Relaxed structures: Gd2CuS2Te2O14

One point defect at a time was put into Gd2CuS2Te2O14: O vacancy (site 1 of 7); O vacancy (site 3 of 7); O vacancy (site 7 of 7). The perfect cell has 42 atoms. Its lattice was held, and the atoms relaxed.

Gd2CuS2Te2O14 (P-1), spin-polarized, relaxed in PBEsol:
{"group": "P-1", "cell": {"a": 5.168, "b": 7.876, "c": 8.15, "alpha": 61.2, "beta": 74.5, "gamma": 85.06}, "sites": [["Cu", "1a", 0, 0, 0], ["Gd", "2i", 0.0583, 0.2513, 0.5203], ["O", "2i", 0.1497, 0.7335, 0.9444], ["O", "2i", 0.1711, 0.5776, 0.7412], ["O", "2i", 0.1791, 0.9181, 0.5975], ["O", "2i", 0.2561, 0.5603, 0.3834], ["O", "2i", 0.2594, 0.9353, 0.151], ["O", "2i", 0.2646, 0.1858, 0.7591], ["O", "2i", 0.4348, 0.2577, 0.2808], ["S", "2i", 0.2686, 0.7421, 0.7553], ["Te", "2i", 0.4993, 0.732, 0.1451]]}

Gd2CuS2Te2O14 (P-1), spin-polarized, relaxed in r2SCAN:
{"group": "P-1", "cell": {"a": 5.19, "b": 7.912, "c": 8.204, "alpha": 62.18, "beta": 74.18, "gamma": 85.38}, "sites": [["Cu", "1a", 0, 0, 0], ["Gd", "2i", 0.0675, 0.25, 0.5203], ["O", "2i", 0.1388, 0.7441, 0.9366], ["O", "2i", 0.1498, 0.5835, 0.742], ["O", "2i", 0.1789, 0.9191, 0.5951], ["O", "2i", 0.2538, 0.928, 0.1534], ["O", "2i", 0.2584, 0.5612, 0.3861], ["O", "2i", 0.2703, 0.1857, 0.7606], ["O", "2i", 0.4497, 0.2603, 0.2823], ["S", "2i", 0.2561, 0.7452, 0.753], ["Te", "2i", 0.4923, 0.7298, 0.1504]]}

A neutral O vacancy (site 1 of 7) in Gd2CuS2Te2O14 (P-1), 42-atom cell, spin-polarized, relaxed in PBEsol:
41
Lattice="-1.5465 4.1611 -6.8487 2.9622 -3.6741 -6.9525 -5.828 -7.8606 -0.049" pbc="T T T"
O 0.472 -0.121 -12.173
O -1.331 -4.224 -11.924
O -1.874 -1.552 -11.162
O -4.395 -5.243 -11.057
Gd -3.865 -7.575 -10.513
Gd -2.792 -3.481 -10.244
O -2.216 -5.809 -9.746
O 1.062 -1.672 -9.597
O -2.191 -7.944 -8.752
O -5.242 -6.749 -8.847
S -1.539 -6.604 -8.657
O -1.502 -0.122 -8.686
O -1.254 -3.127 -8.592
S -0.884 1.273 -8.44
O -3.838 -3.751 -7.957
O 1.321 -3.721 -7.975
Te -4.921 -2.137 -7.896
Te 0.213 -2.094 -7.947
O -1.747 -5.964 -7.349
Cu -2.877 -11.514 -6.994
Cu -2.21 -3.693 -6.922
O -3.338 -9.256 -6.596
O -2.695 -1.445 -6.529
Te 0.487 -5.238 -5.969
Te -4.648 -5.259 -5.885
O -5.759 -3.656 -5.858
O -0.584 -3.622 -5.882
S -3.546 -8.617 -5.289
O -3.159 -4.27 -5.254
O -2.908 -7.268 -5.193
S -2.849 -0.75 -5.244
O -2.138 0.564 -5.221
O 0.829 -0.63 -4.985
O -5.489 -5.732 -4.248
O -2.191 -1.534 -4.136
Gd -1.573 -3.868 -3.574
Gd -0.582 0.168 -3.293
O -0.042 -2.118 -2.757
O -2.539 -5.824 -2.692
O -3.046 -3.067 -1.948
O -4.873 -7.311 -1.689

A neutral O vacancy (site 1 of 7) in Gd2CuS2Te2O14 (P-1), 42-atom cell, spin-polarized, relaxed in r2SCAN:
41
Lattice="-1.5995 4.2423 -6.983 2.95 -3.6453 -7.0021 -5.8306 -7.8842 -0.0156" pbc="T T T"
O 0.381 -0.034 -12.356
O -1.307 -4.119 -12.044
O -1.917 -1.44 -11.29
O -4.45 -5.171 -11.173
Gd -3.961 -7.51 -10.617
Gd -2.801 -3.416 -10.365
O -2.271 -5.756 -9.857
O 1.006 -1.625 -9.725
O -5.38 -6.731 -8.964
O -2.332 -7.857 -8.808
O -1.686 0.029 -8.777
S -1.643 -6.547 -8.743
O -1.261 -3.063 -8.68
S -1.005 1.386 -8.597
O -3.856 -3.646 -8.075
O 1.327 -3.64 -8.069
Te 0.216 -2.057 -8.07
Te -4.954 -2.072 -8.048
O -1.843 -5.874 -7.463
Cu -2.246 -3.647 -6.998
Cu 2.939 -3.632 -6.999
O -3.29 -9.297 -6.577
O -2.678 -1.441 -6.562
Te 0.446 -5.222 -5.967
Te -4.706 -5.229 -5.911
O -5.832 -3.67 -5.928
O -0.629 -3.638 -5.926
S -3.489 -8.623 -5.297
O -3.221 -4.241 -5.317
S -2.825 -0.717 -5.304
O -2.081 0.567 -5.303
O -2.805 -7.308 -5.229
O 0.898 -0.557 -5.041
O -5.493 -5.692 -4.266
O -2.213 -1.497 -4.174
Gd -1.639 -3.837 -3.599
Gd -0.553 0.192 -3.351
O -0.049 -2.096 -2.815
O -2.572 -5.841 -2.714
O -3.148 -3.083 -1.976
O -4.852 -7.318 -1.665

A neutral O vacancy (site 3 of 7) in Gd2CuS2Te2O14 (P-1), 42-atom cell, spin-polarized, relaxed in PBEsol:
41
Lattice="-1.5465 4.1611 -6.8487 2.9622 -3.6741 -6.9525 -5.828 -7.8606 -0.049" pbc="T T T"
O 0.423 -0.08 -12.096
O -1.251 -4.428 -11.818
O -1.901 -1.639 -11.194
O -4.316 -5.298 -11.097
Gd -3.848 -7.578 -10.499
Gd -2.782 -3.542 -10.246
O -2.243 -5.839 -9.671
O 1.053 -1.639 -9.537
O -1.638 0.463 -9.05
O -5.167 -6.73 -8.826
O -2.151 -7.998 -8.739
S -0.769 1.684 -8.729
S -1.519 -6.649 -8.626
O -1.277 -3.106 -8.588
O -3.865 -3.79 -7.98
O 1.309 -3.718 -7.97
Te -4.908 -2.149 -7.864
Te 0.207 -2.115 -7.898
O -1.698 -6.043 -7.299
O -1.001 1.983 -7.244
Cu -2.233 -3.751 -6.952
Cu 2.932 -3.675 -6.921
O -3.448 -9.234 -6.585
O -2.555 -1.39 -6.496
Te -4.747 -5.302 -5.995
Te 0.531 -5.277 -5.954
O -0.601 -3.69 -5.912
O -5.764 -3.64 -5.873
O -3.238 -4.294 -5.337
S -3.575 -8.656 -5.241
S -2.764 -0.804 -5.166
O -2.975 -7.297 -5.135
O -2.182 0.565 -5.044
O 0.824 -0.768 -4.799
O -5.543 -5.749 -4.309
O -2.009 -1.598 -4.109
Gd -1.738 -4.013 -3.702
Gd -0.573 0.264 -3.255
O -2.548 -5.876 -2.686
O -3.037 -3.081 -1.974
O -4.888 -7.229 -1.667

A neutral O vacancy (site 3 of 7) in Gd2CuS2Te2O14 (P-1), 42-atom cell, spin-polarized, relaxed in r2SCAN:
41
Lattice="-1.5995 4.2423 -6.983 2.95 -3.6453 -7.0021 -5.8306 -7.8842 -0.0156" pbc="T T T"
O 0.325 0.001 -12.263
O -1.218 -4.34 -11.91
O -1.946 -1.55 -11.323
O -4.37 -5.213 -11.215
Gd -3.948 -7.512 -10.603
Gd -2.794 -3.481 -10.364
O -2.305 -5.785 -9.783
O 1.004 -1.59 -9.663
O -1.772 0.592 -9.213
O -5.31 -6.65 -8.967
S -0.896 1.796 -8.889
O -2.293 -7.92 -8.807
S -1.627 -6.599 -8.717
O -1.282 -3.048 -8.67
O -3.881 -3.681 -8.082
O 1.315 -3.632 -8.055
Te -4.935 -2.078 -8.007
Te 0.204 -2.065 -8.024
O -1.8 -5.965 -7.414
O -1.128 2.099 -7.421
Cu -2.262 -3.713 -7.026
Cu 2.917 -3.645 -6.964
O -3.381 -9.262 -6.574
O -2.536 -1.394 -6.523
Te -4.81 -5.262 -6.015
Te 0.49 -5.268 -5.952
O -0.652 -3.723 -5.944
O -5.845 -3.643 -5.925
O -3.3 -4.274 -5.409
S -3.52 -8.652 -5.257
O -2.891 -7.317 -5.17
S -2.729 -0.781 -5.213
O -2.116 0.563 -5.12
O 0.882 -0.694 -4.876
O -5.542 -5.713 -4.327
O -2.006 -1.579 -4.143
Gd -1.803 -4.002 -3.734
Gd -0.531 0.279 -3.296
O -2.569 -5.889 -2.694
O -3.142 -3.101 -2.01
O -4.859 -7.227 -1.64

A neutral O vacancy (site 7 of 7) in Gd2CuS2Te2O14 (P-1), 42-atom cell, spin-polarized, relaxed in PBEsol:
41
Lattice="-1.5465 4.1611 -6.8487 2.9622 -3.6741 -6.9525 -5.828 -7.8606 -0.049" pbc="T T T"
O 0.471 -0.11 -12.158
O -1.876 -1.626 -11.185
O -4.348 -5.248 -11.053
Gd -3.82 -7.583 -10.564
Gd -2.804 -3.458 -10.17
O -2.136 -5.771 -9.809
O 1.102 -1.632 -9.559
O -5.223 -6.759 -8.871
O -2.2 -7.9 -8.795
S -1.512 -6.578 -8.69
O -1.492 -0.123 -8.668
O -1.247 -3.077 -8.557
S -0.85 1.224 -8.563
O -3.826 -3.706 -7.95
O 1.331 -3.739 -8.005
Te -4.967 -2.118 -7.902
Te 0.272 -2.108 -7.914
O -1.742 -5.926 -7.396
O -1.053 1.845 -7.245
Cu -2.2 -3.628 -6.888
O -3.293 -9.252 -6.596
O -2.977 -1.396 -6.407
Te 0.537 -5.283 -5.965
Te -4.637 -5.251 -5.941
O -0.556 -3.656 -5.869
O -5.735 -3.638 -5.893
S -3.486 -8.609 -5.289
O -2.809 -7.28 -5.196
O -3.162 -4.255 -5.25
S -3.109 -0.778 -5.035
O 0.894 -0.597 -4.977
O -2.37 0.576 -5.039
O -5.502 -5.733 -4.314
O -2.125 -1.581 -4.125
Gd -1.593 -3.879 -3.629
Gd -0.622 0.183 -3.359
O 0.007 -2.138 -2.79
O -2.534 -5.819 -2.689
O -3.02 -3.091 -1.944
O -4.874 -7.322 -1.748
Cu 0.006 -0.028 -0.034

A neutral O vacancy (site 7 of 7) in Gd2CuS2Te2O14 (P-1), 42-atom cell, spin-polarized, relaxed in r2SCAN:
41
Lattice="-1.5995 4.2423 -6.983 2.95 -3.6453 -7.0021 -5.8306 -7.8842 -0.0156" pbc="T T T"
O 0.38 -0.011 -12.329
O -1.897 -1.521 -11.314
O -4.407 -5.175 -11.162
Gd -3.914 -7.516 -10.663
Gd -2.792 -3.402 -10.304
O -2.182 -5.73 -9.914
O 1.045 -1.579 -9.682
O -5.351 -6.727 -8.973
O -2.337 -7.818 -8.839
S -1.608 -6.528 -8.77
O -1.642 0.002 -8.8
S -0.967 1.321 -8.714
O -1.253 -3.011 -8.642
O -3.841 -3.609 -8.073
O 1.333 -3.644 -8.084
Te -4.985 -2.058 -8.066
Te 0.262 -2.05 -8.036
O -1.824 -5.835 -7.507
O -1.172 1.971 -7.422
Cu -2.236 -3.581 -6.963
O -3.26 -9.302 -6.569
O -2.936 -1.395 -6.444
Te -4.701 -5.217 -5.966
Te 0.5 -5.25 -5.969
O -5.802 -3.64 -5.957
O -0.609 -3.67 -5.903
S -3.429 -8.617 -5.291
O -3.221 -4.237 -5.317
O -2.691 -7.332 -5.24
S -3.081 -0.736 -5.105
O -2.308 0.582 -5.124
O -4.863 -8.393 -5.035
O -5.519 -5.692 -4.333
O -2.166 -1.551 -4.143
Gd -1.654 -3.857 -3.656
Gd -0.601 0.202 -3.408
O -0.004 -2.122 -2.833
O -2.556 -5.847 -2.726
O -3.117 -3.122 -1.966
O -4.848 -7.321 -1.726
Cu 0.009 -0.02 -0.033
